Relaxed structures: Cd5ZnS5Te

In Cd5ZnS5Te, one S atom in 15 (site 3 of 5) was replaced by P, Cl or As. All runs used one cell of 36 atoms, in which the atoms and the lattice relaxed.

Cd5ZnS5Te (Cm), relaxed in r2SCAN+D3(BJ)-ATM:
{"group": "Cm", "cell": {"a": 15.404, "b": 4.153, "c": 9.906, "beta": 105.47}, "sites": [["Cd", "2a", 0.062, 0, 0.6387], ["Cd", "2a", 0.1206, 0, 0.2035], ["Cd", "2a", 0.2786, 0.5, 0.5614], ["Cd", "2a", 0.3699, 0, 0.2611], ["Cd", "2a", 0.4425, 0, 0.8984], ["S", "2a", 0.1067, 0.5, 0.052], ["S", "2a", 0.1598, 0.5, 0.6992], ["S", "2a", 0.2601, 0, 0.4094], ["S", "2a", 0.3041, 0, 0.9979], ["S", "2a", 0.4297, 0.5, 0.7463], ["Te", "2a", 0.4891, 0.5, 0.3476], ["Zn", "2a", 0.2229, 0.5, 0.9385]]}

Cd5ZnS5Te (Cm), relaxed in HSE06:
{"group": "Cm", "cell": {"a": 15.49, "b": 4.181, "c": 9.967, "beta": 105.36}, "sites": [["Cd", "2a", 0.0621, 0, 0.6382], ["Cd", "2a", 0.1204, 0, 0.2041], ["Cd", "2a", 0.2784, 0.5, 0.5606], ["Cd", "2a", 0.3709, 0, 0.2621], ["Cd", "2a", 0.4424, 0, 0.8964], ["S", "2a", 0.1057, 0.5, 0.0531], ["S", "2a", 0.1595, 0.5, 0.6989], ["S", "2a", 0.2601, 0, 0.4086], ["S", "2a", 0.3053, 0, 0.9996], ["S", "2a", 0.4295, 0.5, 0.7453], ["Te", "2a", 0.489, 0.5, 0.3482], ["Zn", "2a", 0.2226, 0.5, 0.939]]}

P substituting for S (site 3 of 5) in Cd5ZnS5Te (Cm), 1 in 15, relaxed in r2SCAN:
36
Lattice="7.8008 -6.1158 -0.0023 -7.8008 -6.1158 0.0023 2.6333 0 -9.7223" pbc="T T T"
Zn 6.788 -8.155 -9.124
Zn -0.975 -6.116 -9.085
Zn 6.788 -4.076 -9.124
Cd 3.284 -10.215 -8.707
Cd 3.256 -6.116 -8.708
Cd 3.284 -2.016 -8.707
S 3.113 -8.171 -7.213
S -4.748 -6.116 -7.183
S 3.113 -4.061 -7.213
S -0.67 -10.196 -6.82
P -0.681 -6.116 -6.828
S -0.67 -2.036 -6.82
Cd 0.722 -8.087 -6.314
Cd 8.514 -6.116 -6.26
Cd 0.722 -4.145 -6.314
Cd 4.96 -8.17 -5.451
Cd -2.767 -6.116 -5.484
Cd 4.96 -4.061 -5.451
S -3 -8.152 -3.913
S 4.806 -6.116 -3.929
S -3 -4.079 -3.913
Te 1.038 -8.182 -3.453
Te 1.038 -4.05 -3.453
Te -6.776 -6.116 -3.411
Cd 2.738 -10.188 -2.514
Cd 2.7 -6.116 -2.535
Cd 2.738 -2.044 -2.514
Cd -1.353 -8.161 -1.975
Cd 6.416 -6.116 -1.952
Cd -1.353 -4.07 -1.975
S -1.509 -10.19 -0.454
S -1.488 -6.116 -0.498
S -1.509 -2.041 -0.454
S -4.78 -8.168 -0.024
S 3.023 -6.116 -0.023
S -4.78 -4.063 -0.024

P substituting for S (site 3 of 5) in Cd5ZnS5Te (Cm), 1 in 15, relaxed in PBEsol:
36
Lattice="7.7255 -6.0517 -0.0056 -7.7255 -6.0517 0.0056 2.612 0 -9.6462" pbc="T T T"
Zn 6.722 -8.069 -9.057
Zn 6.722 -4.035 -9.057
Zn -0.967 -6.052 -9.021
Cd 3.253 -10.109 -8.638
Cd 3.228 -6.052 -8.639
Cd 3.253 -1.994 -8.638
S 3.088 -8.086 -7.154
S 3.088 -4.018 -7.154
S -4.695 -6.052 -7.117
S -0.662 -10.087 -6.763
P -0.673 -6.052 -6.772
S -0.662 -2.016 -6.763
Cd 0.722 -8.006 -6.261
Cd 0.722 -4.098 -6.261
Cd 8.436 -6.052 -6.21
Cd 4.917 -8.085 -5.406
Cd -2.74 -6.052 -5.432
Cd 4.917 -4.019 -5.406
S -2.967 -8.066 -3.879
S 4.763 -6.052 -3.898
S -2.967 -4.038 -3.879
Te 1.025 -8.098 -3.437
Te -6.71 -6.052 -3.39
Te 1.025 -4.005 -3.437
Cd 2.712 -10.08 -2.495
Cd 2.671 -6.052 -2.521
Cd 2.712 -2.024 -2.495
Cd -1.331 -8.076 -1.959
Cd -1.331 -4.028 -1.959
Cd 6.363 -6.052 -1.943
S -1.47 -6.052 -0.49
S -1.491 -10.084 -0.45
S -1.491 -2.019 -0.45
S -4.74 -8.079 -0.023
S 2.984 -6.052 -0.029
S -4.74 -4.024 -0.023

P substituting for S (site 3 of 5) in Cd5ZnS5Te (Cm), 1 in 15, relaxed in r2SCAN+D3(BJ)-ATM:
36
Lattice="7.7706 -6.0824 -0.005 -7.7706 -6.0824 0.005 2.6265 0 -9.688" pbc="T T T"
Zn 6.761 -8.111 -9.092
Zn -0.97 -6.082 -9.054
Zn 6.761 -4.054 -9.092
Cd 3.276 -10.162 -8.681
Cd 3.248 -6.082 -8.682
Cd 3.276 -2.003 -8.681
S 3.107 -8.127 -7.188
S -4.724 -6.082 -7.151
S 3.107 -4.038 -7.188
S -0.666 -10.14 -6.794
P -0.676 -6.082 -6.804
S -0.666 -2.025 -6.794
Cd 0.727 -8.043 -6.295
Cd 0.727 -4.121 -6.295
Cd 8.487 -6.082 -6.239
Cd -2.752 -6.082 -5.462
Cd 4.945 -8.127 -5.432
Cd 4.945 -4.038 -5.432
S -2.988 -8.107 -3.896
S 4.787 -6.082 -3.916
S -2.988 -4.058 -3.896
Te 1.03 -8.138 -3.447
Te -6.754 -6.082 -3.397
Te 1.03 -4.027 -3.447
Cd 2.727 -10.132 -2.506
Cd 2.688 -6.082 -2.528
Cd 2.727 -2.032 -2.506
Cd -1.346 -8.118 -1.967
Cd -1.346 -4.047 -1.967
Cd 6.389 -6.082 -1.946
S -1.483 -6.082 -0.491
S -1.505 -10.134 -0.446
S -1.505 -2.03 -0.446
S -4.762 -8.122 -0.023
S 3.009 -6.082 -0.025
S -4.762 -4.043 -0.023

P substituting for S (site 3 of 5) in Cd5ZnS5Te (Cm), 1 in 15, relaxed in HSE06:
36
Lattice="7.8054 -6.1621 -0.0065 -7.8054 -6.1621 0.0065 2.64 0 -9.7148" pbc="T T T"
Zn 6.799 -8.214 -9.121
Zn -0.958 -6.162 -9.081
Zn 6.799 -4.11 -9.121
Cd 3.285 -10.289 -8.69
Cd 3.26 -6.162 -8.69
Cd 3.285 -2.035 -8.69
S 3.11 -8.231 -7.213
S -4.748 -6.162 -7.183
S 3.11 -4.093 -7.213
S -0.661 -10.281 -6.8
P -0.665 -6.162 -6.798
S -0.661 -2.043 -6.8
Cd 0.716 -8.162 -6.301
Cd 0.716 -4.162 -6.301
Cd 8.525 -6.162 -6.249
Cd -2.772 -6.162 -5.471
Cd 4.96 -8.229 -5.445
Cd 4.96 -4.095 -5.445
S -3.003 -8.218 -3.913
S 4.807 -6.162 -3.933
S -3.003 -4.106 -3.913
Te 1.049 -8.244 -3.445
Te -6.769 -6.162 -3.397
Te 1.049 -4.08 -3.445
Cd 2.737 -10.268 -2.517
Cd 2.696 -6.162 -2.542
Cd 2.737 -2.056 -2.517
Cd -1.349 -8.225 -1.979
Cd 6.425 -6.162 -1.961
Cd -1.349 -4.099 -1.979
S -1.5 -10.269 -0.473
S -1.474 -6.162 -0.517
S -1.5 -2.055 -0.473
S -4.787 -8.229 -0.02
S 3.016 -6.162 -0.03
S -4.787 -4.095 -0.02

Cl substituting for S (site 3 of 5) in Cd5ZnS5Te (Cm), 1 in 15, relaxed in r2SCAN:
36
Lattice="7.8014 -6.276 -0.0293 -7.8014 -6.276 0.0293 2.6673 0 -9.6486" pbc="T T T"
S -2.071 -8.364 -9.617
S 5.726 -6.276 -9.648
S -2.071 -4.188 -9.617
Zn -1.012 -6.276 -9.221
Zn 6.853 -8.356 -9.103
Zn 6.853 -4.196 -9.103
Cd 3.304 -10.457 -8.688
Cd 3.319 -6.276 -8.676
Cd 3.304 -2.095 -8.688
S 3.092 -8.366 -7.212
S -4.724 -6.276 -7.193
S 3.092 -4.186 -7.212
S -0.655 -10.462 -6.763
S -0.655 -2.09 -6.763
Cl -0.642 -6.276 -6.747
Cd 8.522 -6.276 -6.221
Cd 0.853 -8.565 -6.086
Cd 0.853 -3.987 -6.086
Cd 4.949 -8.353 -5.442
Cd 4.949 -4.199 -5.442
Cd -3.116 -6.276 -5.261
S 4.858 -6.276 -3.962
S -2.969 -8.396 -3.912
S -2.969 -4.156 -3.912
Te -6.685 -6.276 -3.352
Te 1.079 -8.334 -3.316
Te 1.079 -4.218 -3.316
Cd 2.708 -10.442 -2.53
Cd 2.784 -6.276 -2.53
Cd 2.708 -2.11 -2.53
Cd 6.495 -6.276 -1.994
Cd -1.357 -8.373 -1.923
Cd -1.357 -4.179 -1.923
S -1.519 -10.471 -0.498
S -1.529 -6.276 -0.473
S -1.519 -2.081 -0.498

Cl substituting for S (site 3 of 5) in Cd5ZnS5Te (Cm), 1 in 15, relaxed in PBEsol:
36
Lattice="7.7229 -6.2174 -0.0318 -7.7229 -6.2174 0.0318 2.6439 0 -9.5718" pbc="T T T"
S 5.663 -6.217 -9.575
S -2.057 -8.29 -9.543
S -2.057 -4.145 -9.543
Zn -1.002 -6.217 -9.139
Zn 6.78 -8.279 -9.038
Zn 6.78 -4.155 -9.038
Cd 3.272 -10.357 -8.616
Cd 3.285 -6.217 -8.605
Cd 3.272 -2.078 -8.616
S 3.064 -8.287 -7.153
S 3.064 -4.148 -7.153
S -4.673 -6.217 -7.134
S -0.648 -10.368 -6.708
Cl -0.635 -6.217 -6.69
S -0.648 -2.067 -6.708
Cd 8.441 -6.217 -6.172
Cd 0.844 -8.485 -6.036
Cd 0.844 -3.95 -6.036
Cd 4.901 -8.275 -5.397
Cd 4.901 -4.16 -5.397
Cd -3.089 -6.217 -5.209
S -2.933 -8.321 -3.878
S 4.82 -6.217 -3.932
S -2.933 -4.114 -3.878
Te 1.069 -8.251 -3.294
Te -6.615 -6.217 -3.329
Te 1.069 -4.184 -3.294
Cd 2.682 -10.343 -2.514
Cd 2.765 -6.217 -2.511
Cd 2.682 -2.092 -2.514
Cd 6.439 -6.217 -1.98
Cd -1.337 -8.296 -1.906
Cd -1.337 -4.139 -1.906
S -1.497 -10.374 -0.494
S -1.508 -6.217 -0.47
S -1.497 -2.061 -0.494

Cl substituting for S (site 3 of 5) in Cd5ZnS5Te (Cm), 1 in 15, relaxed in r2SCAN+D3(BJ)-ATM:
36
Lattice="7.7712 -6.2463 -0.0313 -7.7712 -6.2463 0.0313 2.6596 0 -9.6056" pbc="T T T"
S -2.062 -8.326 -9.569
S 5.706 -6.246 -9.603
S -2.062 -4.166 -9.569
Zn -1.011 -6.246 -9.173
Zn 6.824 -8.317 -9.064
Zn 6.824 -4.176 -9.064
Cd 3.292 -10.405 -8.656
Cd 3.292 -2.088 -8.656
Cd 3.309 -6.246 -8.644
S 3.078 -8.324 -7.181
S -4.704 -6.246 -7.164
S 3.078 -4.168 -7.181
S -0.652 -10.412 -6.73
Cl -0.643 -6.246 -6.71
S -0.652 -2.081 -6.73
Cd 8.493 -6.246 -6.198
Cd 0.848 -8.518 -6.057
Cd 0.848 -3.975 -6.057
Cd 4.929 -8.314 -5.422
Cd 4.929 -4.179 -5.422
Cd -3.094 -6.246 -5.245
S -2.95 -8.356 -3.896
S 4.846 -6.246 -3.947
S -2.95 -4.136 -3.896
Te 1.075 -8.293 -3.298
Te -6.655 -6.246 -3.336
Te 1.075 -4.2 -3.298
Cd 2.705 -10.391 -2.52
Cd 2.782 -6.246 -2.518
Cd 2.705 -2.101 -2.52
Cd 6.477 -6.246 -1.988
Cd -1.35 -8.332 -1.91
Cd -1.35 -4.16 -1.91
S -1.516 -10.423 -0.494
S -1.527 -6.246 -0.463
S -1.516 -2.07 -0.494

Cl substituting for S (site 3 of 5) in Cd5ZnS5Te (Cm), 1 in 15, relaxed in HSE06:
36
Lattice="7.8089 -6.2978 -0.0282 -7.8089 -6.2978 0.0282 2.6684 0 -9.6801" pbc="T T T"
S -2.092 -8.391 -9.658
S -2.092 -4.204 -9.658
Zn -1.006 -6.298 -9.251
Zn 6.862 -8.384 -9.134
Zn 6.862 -4.211 -9.134
Cd 3.3 -10.495 -8.698
Cd 3.309 -6.298 -8.691
Cd 3.3 -2.1 -8.698
S 3.105 -8.397 -7.231
S -4.735 -6.298 -7.206
S 3.105 -4.199 -7.231
S -0.648 -10.499 -6.777
Cl -0.631 -6.298 -6.775
S -0.648 -2.097 -6.777
Cd 8.525 -6.298 -6.228
Cd 0.863 -8.598 -6.106
Cd 0.863 -3.997 -6.106
Cd 4.958 -8.385 -5.447
Cd 4.958 -4.211 -5.447
Cd -3.14 -6.298 -5.258
S 4.859 -6.298 -3.972
S -2.981 -8.425 -3.922
S -2.981 -4.17 -3.922
Te -6.69 -6.298 -3.362
Te 1.081 -8.362 -3.338
Te 1.081 -4.233 -3.338
Cd 2.698 -10.474 -2.541
Cd 2.774 -6.298 -2.548
Cd 2.698 -2.122 -2.541
Cd 6.499 -6.298 -2.005
Cd -1.356 -8.402 -1.942
Cd -1.356 -4.194 -1.942
S -1.502 -10.505 -0.513
S -1.514 -6.298 -0.495
S -1.502 -2.091 -0.513
S 3.045 -6.298 -0.013

As substituting for S (site 3 of 5) in Cd5ZnS5Te (Cm), 1 in 15, relaxed in r2SCAN:
36
Lattice="7.8089 -6.1346 -0.0076 -7.8089 -6.1346 0.0076 2.6426 0 -9.7393" pbc="T T T"
Zn -0.974 -6.135 -9.161
Zn 6.805 -8.178 -9.147
Zn 6.805 -4.091 -9.147
Cd 3.297 -10.253 -8.727
Cd 3.266 -6.135 -8.729
Cd 3.297 -2.016 -8.727
S 3.148 -8.199 -7.239
S -4.769 -6.135 -7.197
S 3.148 -4.07 -7.239
S -0.661 -10.224 -6.834
As -0.69 -6.135 -6.823
S -0.661 -2.045 -6.834
Cd 0.782 -8.157 -6.297
Cd 8.514 -6.135 -6.266
Cd 0.782 -4.112 -6.297
Cd 4.981 -8.194 -5.459
Cd 4.981 -4.075 -5.459
Cd -2.843 -6.135 -5.442
S -3.018 -8.194 -3.907
S 4.813 -6.135 -3.943
S -3.018 -4.075 -3.907
Te 1.037 -8.199 -3.448
Te -6.781 -6.135 -3.41
Te 1.037 -4.07 -3.448
Cd 2.72 -10.213 -2.522
Cd 2.704 -6.135 -2.542
Cd 2.72 -2.056 -2.522
Cd -1.358 -8.192 -1.98
Cd 6.425 -6.135 -1.963
Cd -1.358 -4.077 -1.98
S -1.509 -10.224 -0.457
S -1.483 -6.135 -0.514
S -1.509 -2.046 -0.457
S -4.786 -8.2 -0.029
S 3.03 -6.135 -0.025
S -4.786 -4.069 -0.029

As substituting for S (site 3 of 5) in Cd5ZnS5Te (Cm), 1 in 15, relaxed in PBEsol:
36
Lattice="7.7357 -6.0694 -0.0098 -7.7357 -6.0694 0.0098 2.6207 0 -9.6657" pbc="T T T"
Zn 6.739 -8.09 -9.083
Zn -0.97 -6.069 -9.102
Zn 6.739 -4.049 -9.083
Cd 3.267 -10.146 -8.659
Cd 3.238 -6.069 -8.661
Cd 3.267 -1.993 -8.659
S 3.124 -8.113 -7.181
S 3.124 -4.026 -7.181
S -4.719 -6.069 -7.133
S -0.654 -10.113 -6.779
As -0.687 -6.069 -6.77
S -0.654 -2.025 -6.779
Cd 0.781 -8.074 -6.25
Cd 0.781 -4.065 -6.25
Cd 8.435 -6.069 -6.219
Cd 4.939 -8.108 -5.414
Cd -2.82 -6.069 -5.388
Cd 4.939 -4.031 -5.414
S -2.985 -8.107 -3.871
S 4.773 -6.069 -3.911
S -2.985 -4.032 -3.871
Te 1.023 -8.112 -3.435
Te -6.716 -6.069 -3.391
Te 1.023 -4.026 -3.435
Cd 2.694 -10.1 -2.502
Cd 2.678 -6.069 -2.529
Cd 2.694 -2.039 -2.502
Cd -1.336 -8.105 -1.964
Cd 6.375 -6.069 -1.953
Cd -1.336 -4.034 -1.964
S -1.49 -10.116 -0.453
S -1.464 -6.069 -0.506
S -1.49 -2.023 -0.453
S -4.749 -8.112 -0.028
S 2.992 -6.069 -0.032
S -4.749 -4.027 -0.028

As substituting for S (site 3 of 5) in Cd5ZnS5Te (Cm), 1 in 15, relaxed in r2SCAN+D3(BJ)-ATM:
36
Lattice="7.7781 -6.1064 -0.013 -7.7781 -6.1064 0.013 2.639 0 -9.6991" pbc="T T T"
Zn 6.782 -8.14 -9.112
Zn -0.964 -6.106 -9.125
Zn 6.782 -4.073 -9.112
Cd 3.292 -10.209 -8.696
Cd 3.261 -6.106 -8.698
Cd 3.292 -2.004 -8.696
S 3.144 -8.163 -7.213
S -4.743 -6.106 -7.159
S 3.144 -4.05 -7.213
S -0.654 -10.178 -6.802
As -0.681 -6.106 -6.789
S -0.654 -2.035 -6.802
Cd 0.788 -8.124 -6.276
Cd 0.788 -4.089 -6.276
Cd 8.488 -6.106 -6.24
Cd 4.969 -8.158 -5.438
Cd -2.827 -6.106 -5.414
Cd 4.969 -4.055 -5.438
S -3.005 -8.156 -3.887
S 4.795 -6.106 -3.93
S -3.005 -4.057 -3.887
Te 1.032 -8.161 -3.438
Te -6.757 -6.106 -3.387
Te 1.032 -4.052 -3.438
Cd 2.708 -10.166 -2.513
Cd 2.693 -6.106 -2.536
Cd 2.708 -2.047 -2.513
Cd -1.35 -8.156 -1.97
Cd 6.398 -6.106 -1.958
Cd -1.35 -4.057 -1.97
S -1.477 -6.106 -0.508
S -1.506 -10.176 -0.45
S -1.506 -2.036 -0.45
S -4.765 -8.159 -0.023
S 3.017 -6.106 -0.028
S -4.765 -4.054 -0.023

As substituting for S (site 3 of 5) in Cd5ZnS5Te (Cm), 1 in 15, relaxed in HSE06:
36
Lattice="7.8165 -6.1769 -0.0125 -7.8165 -6.1769 0.0125 2.6514 0 -9.7336" pbc="T T T"
Zn -0.958 -6.177 -9.158
Zn 6.82 -8.232 -9.147
Zn 6.82 -4.122 -9.147
Cd 3.301 -10.321 -8.713
Cd 3.272 -6.177 -8.714
Cd 3.301 -2.033 -8.713
S 3.148 -8.255 -7.24
S -4.771 -6.177 -7.196
S 3.148 -4.098 -7.24
S -0.653 -10.303 -6.815
As -0.673 -6.177 -6.794
S -0.653 -2.051 -6.815
Cd 0.779 -8.23 -6.287
Cd 8.529 -6.177 -6.258
Cd 0.779 -4.124 -6.287
Cd 4.984 -8.249 -5.454
Cd 4.984 -4.105 -5.454
Cd -2.849 -6.177 -5.43
S -3.022 -8.253 -3.906
S 4.817 -6.177 -3.947
S -3.022 -4.101 -3.906
Te 1.048 -8.256 -3.443
Te -6.778 -6.177 -3.396
Te 1.048 -4.097 -3.443
Cd 2.702 -6.177 -2.552
Cd 2.721 -10.287 -2.525
Cd 2.721 -2.067 -2.525
Cd -1.354 -8.25 -1.985
Cd 6.437 -6.177 -1.972
Cd -1.354 -4.104 -1.985
S -1.502 -10.295 -0.475
S -1.471 -6.177 -0.531
S -1.502 -2.059 -0.475
S -4.796 -8.255 -0.023
S 3.024 -6.177 -0.033
S -4.796 -4.099 -0.023
